Relaxed structures: Y6In3O2

Biaxial strain was applied to Y6In3O2 in the (001) plane. Positive strain is tensile. Indices refer to the conventional cell of the ordered crystal (I4/mmm). The atoms and the rest of the lattice relaxed, so that the only stress is the imposed one.

Y6In3O2 (I4/mmm), relaxed in PBEsol:
{"group": "I4/mmm", "cell": {"a": 4.634, "c": 24.382}, "sites": [["In", "2a", 0, 0, 0], ["In", "4e", 0, 0, 0.1754], ["O", "4e", 0, 0, 0.399], ["Y", "4e", 0, 0, 0.3041], ["Y", "8g", 0, 0.5, 0.0849]]}

Y6In3O2 (I4/mmm), relaxed in r2SCAN+D3(BJ)-ATM:
{"group": "I4/mmm", "cell": {"a": 4.671, "c": 24.555}, "sites": [["In", "2a", 0, 0, 0], ["In", "4e", 0, 0, 0.1755], ["O", "4e", 0, 0, 0.3995], ["Y", "4e", 0, 0, 0.3044], ["Y", "8g", 0, 0.5, 0.0847]]}

Y6In3O2 (I4/mmm), relaxed in HSE06:
{"group": "I4/mmm", "cell": {"a": 4.691, "c": 24.606}, "sites": [["In", "2a", 0, 0, 0], ["In", "4e", 0, 0, 0.175], ["O", "4e", 0, 0, 0.3995], ["Y", "4e", 0, 0, 0.3051], ["Y", "8g", 0, 0.5, 0.0847]]}

Y6In3O2 (I4/mmm), relaxed in HISS:
{"group": "I4/mmm", "cell": {"a": 4.683, "c": 24.688}, "sites": [["In", "2a", 0, 0, 0], ["In", "4e", 0, 0, 0.1753], ["O", "4e", 0, 0, 0.4001], ["Y", "4e", 0, 0, 0.3052], ["Y", "8g", 0, 0.5, 0.0846]]}

Y6In3O2 (I4/mmm), +0.8% biaxial strain in the (001) plane, relaxed in r2SCAN:
{"group": "I4/mmm", "cell": {"a": 4.724, "c": 24.481}, "sites": [["In", "2a", 0, 0, 0], ["In", "4e", 0, 0, 0.1749], ["O", "4e", 0, 0, 0.3996], ["Y", "4e", 0, 0, 0.3049], ["Y", "8g", 0, 0.5, 0.0845]]}

Y6In3O2 (I4/mmm), +0.8% biaxial strain in the (001) plane, relaxed in PBEsol:
{"group": "I4/mmm", "cell": {"a": 4.671, "c": 24.218}, "sites": [["In", "2a", 0, 0, 0], ["In", "4e", 0, 0, 0.1748], ["O", "4e", 0, 0, 0.3992], ["Y", "4e", 0, 0, 0.3044], ["Y", "8g", 0, 0.5, 0.0846]]}

Y6In3O2 (I4/mmm), +0.8% biaxial strain in the (001) plane, relaxed in r2SCAN+D3(BJ)-ATM:
{"group": "I4/mmm", "cell": {"a": 4.708, "c": 24.385}, "sites": [["In", "2a", 0, 0, 0], ["In", "4e", 0, 0, 0.1749], ["O", "4e", 0, 0, 0.3997], ["Y", "4e", 0, 0, 0.3046], ["Y", "8g", 0, 0.5, 0.0844]]}

Y6In3O2 (I4/mmm), +0.8% biaxial strain in the (001) plane, relaxed in HSE06:
{"group": "I4/mmm", "cell": {"a": 4.728, "c": 24.4}, "sites": [["In", "2a", 0, 0, 0], ["In", "4e", 0, 0, 0.1744], ["O", "4e", 0, 0, 0.3997], ["Y", "4e", 0, 0, 0.3053], ["Y", "8g", 0, 0.5, 0.0842]]}

Y6In3O2 (I4/mmm), +0.8% biaxial strain in the (001) plane, relaxed in HISS:
{"group": "I4/mmm", "cell": {"a": 4.721, "c": 24.468}, "sites": [["In", "2a", 0, 0, 0], ["In", "4e", 0, 0, 0.1746], ["O", "4e", 0, 0, 0.4002], ["Y", "4e", 0, 0, 0.3055], ["Y", "8g", 0, 0.5, 0.084]]}

Y6In3O2 (I4/mmm), +1.6% biaxial strain in the (001) plane, relaxed in r2SCAN:
{"group": "I4/mmm", "cell": {"a": 4.762, "c": 24.318}, "sites": [["In", "2a", 0, 0, 0], ["In", "4e", 0, 0, 0.1743], ["O", "4e", 0, 0, 0.3997], ["Y", "4e", 0, 0, 0.3051], ["Y", "8g", 0, 0.5, 0.0842]]}

Y6In3O2 (I4/mmm), +1.6% biaxial strain in the (001) plane, relaxed in PBEsol:
{"group": "I4/mmm", "cell": {"a": 4.708, "c": 24.055}, "sites": [["In", "2a", 0, 0, 0], ["In", "4e", 0, 0, 0.1743], ["O", "4e", 0, 0, 0.3995], ["Y", "4e", 0, 0, 0.3046], ["Y", "8g", 0, 0.5, 0.0842]]}

Y6In3O2 (I4/mmm), +1.6% biaxial strain in the (001) plane, relaxed in r2SCAN+D3(BJ)-ATM:
{"group": "I4/mmm", "cell": {"a": 4.746, "c": 24.224}, "sites": [["In", "2a", 0, 0, 0], ["In", "4e", 0, 0, 0.1744], ["O", "4e", 0, 0, 0.3999], ["Y", "4e", 0, 0, 0.3048], ["Y", "8g", 0, 0.5, 0.0841]]}

Y6In3O2 (I4/mmm), +1.6% biaxial strain in the (001) plane, relaxed in HSE06:
{"group": "I4/mmm", "cell": {"a": 4.766, "c": 24.261}, "sites": [["In", "2a", 0, 0, 0], ["In", "4e", 0, 0, 0.1739], ["O", "4e", 0, 0, 0.3998], ["Y", "4e", 0, 0, 0.3055], ["Y", "8g", 0, 0.5, 0.0839]]}

Y6In3O2 (I4/mmm), +1.6% biaxial strain in the (001) plane, relaxed in HISS:
{"group": "I4/mmm", "cell": {"a": 4.759, "c": 24.329}, "sites": [["In", "2a", 0, 0, 0], ["In", "4e", 0, 0, 0.1741], ["O", "4e", 0, 0, 0.4002], ["Y", "4e", 0, 0, 0.3057], ["Y", "8g", 0, 0.5, 0.0839]]}

Y6In3O2 (I4/mmm), +2.4% biaxial strain in the (001) plane, relaxed in r2SCAN:
{"group": "I4/mmm", "cell": {"a": 4.799, "c": 24.174}, "sites": [["In", "2a", 0, 0, 0], ["In", "4e", 0, 0, 0.1738], ["O", "4e", 0, 0, 0.3999], ["Y", "4e", 0, 0, 0.3052], ["Y", "8g", 0, 0.5, 0.0839]]}

Y6In3O2 (I4/mmm), +2.4% biaxial strain in the (001) plane, relaxed in PBEsol:
{"group": "I4/mmm", "cell": {"a": 4.745, "c": 23.907}, "sites": [["In", "2a", 0, 0, 0], ["In", "4e", 0, 0, 0.1737], ["O", "4e", 0, 0, 0.3997], ["Y", "4e", 0, 0, 0.3048], ["Y", "8g", 0, 0.5, 0.084]]}

Y6In3O2 (I4/mmm), +2.4% biaxial strain in the (001) plane, relaxed in r2SCAN+D3(BJ)-ATM:
{"group": "I4/mmm", "cell": {"a": 4.783, "c": 24.084}, "sites": [["In", "2a", 0, 0, 0], ["In", "4e", 0, 0, 0.1739], ["O", "4e", 0, 0, 0.4], ["Y", "4e", 0, 0, 0.3049], ["Y", "8g", 0, 0.5, 0.0839]]}

Y6In3O2 (I4/mmm), +2.4% biaxial strain in the (001) plane, relaxed in HSE06:
{"group": "I4/mmm", "cell": {"a": 4.803, "c": 24.152}, "sites": [["In", "2a", 0, 0, 0], ["In", "4e", 0, 0, 0.1734], ["O", "4e", 0, 0, 0.3998], ["Y", "4e", 0, 0, 0.3057], ["Y", "8g", 0, 0.5, 0.0839]]}

Y6In3O2 (I4/mmm), +2.4% biaxial strain in the (001) plane, relaxed in HISS:
{"group": "I4/mmm", "cell": {"a": 4.796, "c": 24.21}, "sites": [["In", "2a", 0, 0, 0], ["In", "4e", 0, 0, 0.1737], ["O", "4e", 0, 0, 0.4002], ["Y", "4e", 0, 0, 0.3058], ["Y", "8g", 0, 0.5, 0.0838]]}

Y6In3O2 (I4/mmm), +2.4% biaxial strain in the (001) plane, other dimensions held, relaxed in r2SCAN:
{"group": "I4/mmm", "cell": {"a": 4.799, "c": 24.657}, "sites": [["In", "2a", 0, 0, 0], ["In", "4e", 0, 0, 0.1743], ["O", "4e", 0, 0, 0.3996], ["Y", "4e", 0, 0, 0.3061], ["Y", "8g", 0, 0.5, 0.0843]]}

Y6In3O2 (I4/mmm), +2.4% biaxial strain in the (001) plane, other dimensions held, relaxed in PBEsol:
{"group": "I4/mmm", "cell": {"a": 4.745, "c": 24.382}, "sites": [["In", "2a", 0, 0, 0], ["In", "4e", 0, 0, 0.1743], ["O", "4e", 0, 0, 0.3992], ["Y", "4e", 0, 0, 0.3055], ["Y", "8g", 0, 0.5, 0.0845]]}

Y6In3O2 (I4/mmm), +2.4% biaxial strain in the (001) plane, other dimensions held, relaxed in r2SCAN+D3(BJ)-ATM:
{"group": "I4/mmm", "cell": {"a": 4.783, "c": 24.555}, "sites": [["In", "2a", 0, 0, 0], ["In", "4e", 0, 0, 0.1744], ["O", "4e", 0, 0, 0.3997], ["Y", "4e", 0, 0, 0.3057], ["Y", "8g", 0, 0.5, 0.0842]]}

Y6In3O2 (I4/mmm), +2.4% biaxial strain in the (001) plane, other dimensions held, relaxed in HSE06:
{"group": "I4/mmm", "cell": {"a": 4.803, "c": 24.609}, "sites": [["In", "2a", 0, 0, 0], ["In", "4e", 0, 0, 0.1738], ["O", "4e", 0, 0, 0.3997], ["Y", "4e", 0, 0, 0.3066], ["Y", "8g", 0, 0.5, 0.084]]}

Y6In3O2 (I4/mmm), +2.4% biaxial strain in the (001) plane, other dimensions held, relaxed in HISS:
{"group": "I4/mmm", "cell": {"a": 4.796, "c": 24.684}, "sites": [["In", "2a", 0, 0, 0], ["In", "4e", 0, 0, 0.174], ["O", "4e", 0, 0, 0.4001], ["Y", "4e", 0, 0, 0.3068], ["Y", "8g", 0, 0.5, 0.0839]]}
